Tetragonal MoFeGa2Ge2 from first principles

The starting structure is that of MnAlGe (P4/nmm), with Mn replaced by equal parts of Mo and Fe and Al replaced by Ga in one ordered arrangement.

We optimised the atoms and lattice with plane-wave LDA in VASP, keeping the symmetry. For comparison we relaxed it with the machine-learned potential PET-OMat-S.

Computing times, on virtual CPUs of a shared server
Method | k-points | One run
LDA (VASP) | 9×9×6 | 2.6 min on 4 CPUs
PET-OMat-S | n/a | under 1 s on 1 CPU
One run is the wall time to compute the 6-atom cell from scratch, at fixed geometry with those k-points, plus any analysis of its bands, orbitals and charges, which differs between methods.

A machine-learned potential finds that this structure, once disturbed, distorts and gains at least 8 meV per atom. The density of states is a broadened average over interpolated bands, and can be 20% or more from the value at the Fermi level itself. Bulk MoFeGa2Ge2 was computed with parallel spins. At its relaxed geometry under LDA, one antiparallel start ends within 15 meV per magnetic atom, so the true order is left open. The k-mesh alone can make changes of about 3% in the density of states, so its trend here is hardly resolved.

The crystal is tetragonal (P-4m2). Its primitive cell in extended XYZ format, in Å:
6
Lattice="3.9735 0 0 0 0 -3.9735 0 5.7662 0" pbc="T T T"
Fe 1.987 0 -1.987
Ga 0 4.06 -1.987
Ga 1.987 1.706 0
Ge 1.987 4.169 0
Ge 0 1.597 -1.987
Mo 0 0 0

Property | LDA | PET-OMat-S
Formation energy (eV/atom) | −0.075 | −0.016
Spin moment per atom (μB) | 0.33 | n/a
Volume per atom (Å³) | 15.17 | 16.08
Bulk modulus (GPa) | n/a | 112
Density of states at E_F (states/eV per atom) | 0.78 | n/a

It has no band gap in LDA, and the states at the Fermi level are mainly Fe d and Mo d.

At 0 K, PET-OMat-S finds it unstable, with imaginary vibration in a supercell of 48 atoms (down to 56i cm⁻¹).